PbMgFeH6 (F-43m)

PbMgFeH6 was modelled from BaCaFeH6 (F-43m; itself made from Ca2RuH6 by substitution) by replacing Ca by Sr, then replacing Sr by Mg, then replacing Ba by Pb.

Method
Structure relaxed by PBEsol in the program Quantum ESPRESSO. Also run on that structure: G0W0@PBE (VASP).

Computing times, on virtual CPUs of a shared server
Method | k-points | One run
PBEsol (Quantum ESPRESSO) | 6×6×6 | 2 min on 1 CPU
r2SCAN (GPAW) | 6×6×6 | not given
PBE0 (VASP) | 3×3×3 | not given
G0W0@PBE (VASP) | 3×3×3 | not given
One run is the wall time to compute the 9-atom cell from scratch, at fixed geometry with those k-points, plus any analysis of its bands, orbitals and charges, which differs between methods.

A machine-learned potential finds that this structure, once disturbed, distorts and gains at least 70 meV per atom. The G0W0@PBE k-mesh misses a band edge, which was reached by a step of 0.51 eV along the PBEsol bands. The properties listed below are for a state with no moment on Fe. Spin-orbit coupling is left out of the properties listed below, though the crystal holds Pb.

Structure
The crystal is cubic (F-43m). Its primitive cell in JSON:
{"lattice_angstrom": [[0.0, 3.4529, 3.4529], [3.4529, 0.0, 3.4529], [3.4529, 3.4529, 0.0]], "species": ["H", "H", "H", "H", "H", "H", "Mg", "Fe", "Pb"], "fractional": [[0.2299, 0.7701, 0.2299], [0.2299, 0.2299, 0.7701], [0.7701, 0.2299, 0.2299], [0.7701, 0.2299, 0.7701], [0.7701, 0.7701, 0.2299], [0.2299, 0.7701, 0.7701], [0.25, 0.25, 0.25], [0.0, 0.0, 0.0], [0.75, 0.75, 0.75]]}

Stability
At 0 K, PBEsol finds it unstable, with imaginary vibration at the zone centre (down to 179i cm⁻¹).

Properties
Method | Band gap (eV) | Formation energy (eV/atom) | Volume per atom (Å³) | Highest TO phonon at Γ (cm⁻¹)
PBEsol | 0.54 | −0.037 | 9.15 | 1698
G0W0@PBE | 1.26 | n/a | n/a | n/a

In PBEsol the gap is direct; the valence edge is mainly Fe d; the conduction edge is mainly Fe d. The hybrid PBE0 in the program VASP disagrees on the band gap, giving 3.21 eV.